Relaxed structures: PbSe

One point defect at a time was put into strained PbSe: Se vacancy; Li interstitial. The perfect cell has 32 atoms. Its lattice was held, and the atoms relaxed.

PbSe (I4/mmm), under +1% of biaxial strain in the (001) plane, relaxed in PBEsol (Quantum ESPRESSO):
{"group": "I4/mmm", "cell": {"a": 4.407, "c": 6.075}, "sites": [["Pb", "2a", 0, 0, 0], ["Se", "2b", 0, 0, 0.5]]}

A neutral Se vacancy in PbSe (I4/mmm), under +1% of biaxial strain in the (001) plane, 32-atom cell, relaxed in PBEsol (Quantum ESPRESSO):
{"group": "I4/mmm", "cell": {"a": 12.464, "c": 12.15}, "sites": [["Pb", "4d", 0, 0.5, 0.25], ["Pb", "4e", 0, 0, 0.2552], ["Pb", "8f", 0.25, 0.25, 0.25], ["Pb", "8i", 0, 0.2497, 0], ["Pb", "8j", 0, 0.2483, 0.5], ["Se", "2a", 0, 0, 0], ["Se", "4c", 0, 0.5, 0], ["Se", "8h", 0.2498, 0.2498, 0.5], ["Se", "16n", 0, 0.2498, 0.2502]]}

A neutral Li interstitial in PbSe (I4/mmm), under +1% of biaxial strain in the (001) plane, 32-atom cell, relaxed in PBEsol (Quantum ESPRESSO):
{"group": "I-42m", "cell": {"a": 12.464, "c": 12.15}, "sites": [["Li", "2a", 0, 0, 0], ["Pb", "8i", 0.1212, 0.1212, 0.3704], ["Pb", "8i", 0.1418, 0.1418, 0.8631], ["Pb", "16j", 0.1222, 0.3699, 0.1222], ["Se", "8i", 0.1221, 0.1221, 0.1209], ["Se", "8i", 0.1273, 0.1273, 0.621], ["Se", "16j", 0.1204, 0.3726, 0.3729]]}
